Relaxed structures: ZnSnSb2

One point defect at a time was put into ZnSnSb2: Sn vacancy; Zn-on-Sn antisite; Sb interstitial. The perfect cell has 32 atoms. Its lattice was held, and the atoms relaxed.

A neutral Sn vacancy in ZnSnSb2 (I-42d), 32-atom cell, relaxed in PBEsol (VASP):
{"group": "I-4", "cell": {"a": 8.877, "c": 25.237}, "sites": [["Sb", "8g", 0.0128, 0.2684, 0.9375], ["Sb", "8g", 0.0129, 0.7678, 0.6873], ["Sb", "8g", 0.0135, 0.2251, 0.4518], ["Sb", "8g", 0.016, 0.7589, 0.1832], ["Sn", "2a", 0, 0, 0], ["Sn", "2c", 0, 0.5, 0.25], ["Sn", "2d", 0, 0.5, 0.75], ["Sn", "8g", 0.2352, 0.7522, 0.3798], ["Zn", "4e", 0, 0, 0.246], ["Zn", "4f", 0, 0.5, 0.0059], ["Zn", "8g", 0.2353, 0.2451, 0.38]]}

A neutral Sn vacancy in ZnSnSb2 (I-42d), 32-atom cell, relaxed in LDA (CP2K):
{"group": "I-4", "cell": {"a": 8.787, "c": 24.926}, "sites": [["Sb", "8g", 0.0118, 0.2669, 0.9374], ["Sb", "8g", 0.012, 0.7664, 0.6873], ["Sb", "8g", 0.013, 0.2282, 0.4503], ["Sb", "8g", 0.0153, 0.7588, 0.1838], ["Sn", "2a", 0, 0, 0], ["Sn", "2c", 0, 0.5, 0.25], ["Sn", "2d", 0, 0.5, 0.75], ["Sn", "8g", 0.2362, 0.7515, 0.3793], ["Zn", "4e", 0, 0, 0.2466], ["Zn", "4f", 0, 0.5, 0.0051], ["Zn", "8g", 0.2369, 0.2456, 0.3795]]}

A neutral Zn-on-Sn antisite in ZnSnSb2 (I-42d), 32-atom cell, relaxed in PBEsol (VASP):
{"group": "I-4", "cell": {"a": 8.877, "c": 25.237}, "sites": [["Sb", "8g", 0.0134, 0.2663, 0.938], ["Sb", "8g", 0.0138, 0.7648, 0.187], ["Sb", "8g", 0.0144, 0.7635, 0.6862], ["Sb", "8g", 0.0144, 0.2477, 0.4421], ["Sn", "2a", 0, 0, 0], ["Sn", "2c", 0, 0.5, 0.25], ["Sn", "2d", 0, 0.5, 0.75], ["Sn", "8g", 0.2441, 0.7491, 0.3771], ["Zn", "2b", 0, 0, 0.5], ["Zn", "4e", 0, 0, 0.2507], ["Zn", "4f", 0, 0.5, 0.0034], ["Zn", "8g", 0.2444, 0.2527, 0.3771]]}

A neutral Zn-on-Sn antisite in ZnSnSb2 (I-42d), 32-atom cell, relaxed in LDA (CP2K):
{"group": "I-4", "cell": {"a": 8.787, "c": 24.926}, "sites": [["Sb", "8g", 0.0126, 0.2652, 0.938], ["Sb", "8g", 0.0132, 0.7641, 0.1872], ["Sb", "8g", 0.0133, 0.2478, 0.4417], ["Sb", "8g", 0.0136, 0.7626, 0.6862], ["Sn", "2a", 0, 0, 0], ["Sn", "2c", 0, 0.5, 0.25], ["Sn", "2d", 0, 0.5, 0.75], ["Sn", "8g", 0.2445, 0.7488, 0.3769], ["Zn", "2b", 0, 0, 0.5], ["Zn", "4e", 0, 0, 0.2509], ["Zn", "4f", 0, 0.5, 0.0031], ["Zn", "8g", 0.2446, 0.2527, 0.377]]}

A neutral Sb interstitial in ZnSnSb2 (I-42d), 32-atom cell, relaxed in PBEsol (VASP):
33
Lattice="6.2768 -6.2768 0 -6.2768 -6.2768 0 6.2768 0 -12.6185" pbc="T T T"
Zn 0.005 -6.286 -12.285
Zn 6.212 -6.11 -12.122
Sb 4.786 -10.934 -10.979
Sb 1.476 -7.922 -10.957
Sb 7.656 -7.886 -10.89
Sb 4.606 -4.445 -10.841
Zn 6.24 -9.495 -9.391
Sn 3.178 -6.337 -9.374
Sn 9.46 -6.335 -9.399
Zn 6.398 -3.213 -9.395
Sb 1.529 -4.613 -7.864
Sb 4.833 -1.754 -7.87
Sb 4.757 -8.056 -7.796
Sb 7.905 -4.594 -7.81
Zn 3.121 -3.108 -6.477
Zn 3.157 -9.43 -6.253
Sn 0.003 -6.285 -6.185
Sn 6.273 -6.265 -6.238
Sb 4.358 -4.719 -4.846
Sb 1.897 -1.505 -4.806
Sb 1.742 -7.907 -4.649
Sb -1.715 -4.655 -4.628
Sn -0.198 -9.441 -3.232
Sn 0.177 -3.065 -3.193
Zn -3.122 -6.282 -3.063
Zn 3.119 -6.242 -3.122
Sb 1.243 -11.305 -1.612
Sb 4.962 -7.453 -1.611
Sb 1.492 -4.943 -1.471
Sb -1.479 -7.6 -1.445
Sn -2.037 -4.252 -1.072
Sb 2.124 -8.433 -0.957
Sn 3.132 -3.13 -0.065

A neutral Sb interstitial in ZnSnSb2 (I-42d), 32-atom cell, relaxed in LDA (CP2K):
33
Lattice="6.2135 -6.2135 0 -6.2135 -6.2135 0 6.2135 0 -12.4631" pbc="T T T"
Zn -0.003 -6.23 -12.136
Zn 6.164 -6.088 -12.021
Sb 4.736 -10.823 -10.843
Sb 1.467 -7.838 -10.822
Sb 7.58 -7.804 -10.726
Sb 4.617 -4.45 -10.705
Zn 6.168 -9.404 -9.254
Sn 3.139 -6.264 -9.267
Sn 9.353 -6.245 -9.284
Zn 6.321 -3.149 -9.259
Sb 1.52 -4.575 -7.762
Sb 4.761 -1.704 -7.774
Sb 4.692 -7.956 -7.702
Sb 7.815 -4.543 -7.709
Zn 3.09 -3.073 -6.389
Zn 3.123 -9.333 -6.171
Sn 6.213 -6.209 -6.171
Sn 0.005 -6.222 -6.117
Sb 4.358 -4.653 -4.793
Sb 1.841 -1.512 -4.741
Sb 1.714 -7.817 -4.597
Sb -1.689 -4.618 -4.584
Sn -0.172 -9.345 -3.181
Zn 3.096 -6.159 -3.111
Sn 0.152 -3.05 -3.138
Zn -3.093 -6.225 -3.046
Sb 1.23 -11.214 -1.606
Sb 4.92 -7.359 -1.619
Sb 1.5 -4.88 -1.462
Sb -1.487 -7.546 -1.445
Sn -2.051 -4.2 -1.016
Sb 2.129 -8.347 -0.907
Sn 3.101 -3.101 -0.054
